Relaxed structures: InGa3Sb4

Hydrostatic pressure was applied to InGa3Sb4. The atoms and the lattice relaxed at each pressure.

InGa3Sb4 (Amm2), at 1 GPa, relaxed in r2SCAN (our DFT code):
{"group": "Amm2", "cell": {"a": 4.385, "b": 8.775, "c": 12.404}, "sites": [["Ga", "2a", 0, 0, 0.5], ["Ga", "4e", 0.5, 0.2496, 0.7501], ["In", "2a", 0, 0, 0.9994], ["Sb", "2b", 0.5, 0, 0.1341], ["Sb", "2b", 0.5, 0, 0.6249], ["Sb", "4d", 0, 0.2414, 0.3708]]}

InGa3Sb4 (Amm2), at 1 GPa, relaxed in PBE (our DFT code):
{"group": "Amm2", "cell": {"a": 4.436, "b": 8.885, "c": 12.554}, "sites": [["Ga", "2a", 0, 0, 0.4999], ["Ga", "4e", 0.5, 0.2493, 0.75], ["In", "2a", 0, 0, 0.9993], ["Sb", "2b", 0.5, 0, 0.1342], ["Sb", "2b", 0.5, 0, 0.6248], ["Sb", "4d", 0, 0.2416, 0.3709]]}

InGa3Sb4 (Amm2), at 1 GPa, relaxed in PBE+D3 (SIESTA):
{"group": "Amm2", "cell": {"a": 4.422, "b": 8.857, "c": 12.511}, "sites": [["Ga", "2a", 0, 0, 0.5], ["Ga", "4e", 0.5, 0.2489, 0.75], ["In", "2a", 0, 0, 0.9992], ["Sb", "2b", 0.5, 0, 0.1339], ["Sb", "2b", 0.5, 0, 0.6248], ["Sb", "4d", 0, 0.2418, 0.371]]}

InGa3Sb4 (Amm2), at 2 GPa, relaxed in r2SCAN (our DFT code):
{"group": "Amm2", "cell": {"a": 4.359, "b": 8.726, "c": 12.332}, "sites": [["Ga", "2a", 0, 0, 0.5], ["Ga", "4e", 0.5, 0.2493, 0.7501], ["In", "2a", 0, 0, 0.9993], ["Sb", "2b", 0.5, 0, 0.1343], ["Sb", "2b", 0.5, 0, 0.6248], ["Sb", "4d", 0, 0.2414, 0.3707]]}

InGa3Sb4 (Amm2), at 2 GPa, relaxed in PBE (our DFT code):
{"group": "Amm2", "cell": {"a": 4.405, "b": 8.825, "c": 12.47}, "sites": [["Ga", "2a", 0, 0, 0.5], ["Ga", "4e", 0.5, 0.249, 0.75], ["In", "2a", 0, 0, 0.9992], ["Sb", "2b", 0.5, 0, 0.1344], ["Sb", "2b", 0.5, 0, 0.6248], ["Sb", "4d", 0, 0.2414, 0.3709]]}

InGa3Sb4 (Amm2), at 2 GPa, relaxed in PBE+D3 (SIESTA):
{"group": "Amm2", "cell": {"a": 4.395, "b": 8.803, "c": 12.437}, "sites": [["Ga", "2a", 0, 0, 0.5002], ["Ga", "4e", 0.5, 0.2489, 0.75], ["In", "2a", 0, 0, 0.9992], ["Sb", "2b", 0.5, 0, 0.134], ["Sb", "2b", 0.5, 0, 0.6248], ["Sb", "4d", 0, 0.2416, 0.371]]}

InGa3Sb4 (Amm2), at 4 GPa, relaxed in r2SCAN (our DFT code):
{"group": "Amm2", "cell": {"a": 4.312, "b": 8.637, "c": 12.205}, "sites": [["Ga", "2a", 0, 0, 0.5001], ["Ga", "4e", 0.5, 0.2488, 0.75], ["In", "2a", 0, 0, 0.9992], ["Sb", "2b", 0.5, 0, 0.1346], ["Sb", "2b", 0.5, 0, 0.6247], ["Sb", "4d", 0, 0.2412, 0.3707]]}

InGa3Sb4 (Amm2), at 4 GPa, relaxed in PBE (our DFT code):
{"group": "Amm2", "cell": {"a": 4.351, "b": 8.722, "c": 12.323}, "sites": [["Ga", "2a", 0, 0, 0.5001], ["Ga", "4e", 0.5, 0.2485, 0.75], ["In", "2a", 0, 0, 0.999], ["Sb", "2b", 0.5, 0, 0.1348], ["Sb", "2b", 0.5, 0, 0.6247], ["Sb", "4d", 0, 0.2412, 0.3708]]}

InGa3Sb4 (Amm2), at 4 GPa, relaxed in PBEsol (VASP):
{"group": "Amm2", "cell": {"a": 4.294, "b": 8.603, "c": 12.15}, "sites": [["Ga", "2a", 0, 0, 0.5], ["Ga", "4e", 0.5, 0.248, 0.75], ["In", "2a", 0, 0, 0.9993], ["Sb", "2b", 0.5, 0, 0.135], ["Sb", "2b", 0.5, 0, 0.6244], ["Sb", "4d", 0, 0.2413, 0.3707]]}

InGa3Sb4 (Amm2), at 4 GPa, relaxed in PBE+D3 (SIESTA):
{"group": "Amm2", "cell": {"a": 4.346, "b": 8.707, "c": 12.297}, "sites": [["Ga", "2a", 0, 0, 0.5002], ["Ga", "4e", 0.5, 0.2484, 0.75], ["In", "2a", 0, 0, 0.999], ["Sb", "2b", 0.5, 0, 0.1344], ["Sb", "2b", 0.5, 0, 0.6247], ["Sb", "4d", 0, 0.2414, 0.3709]]}
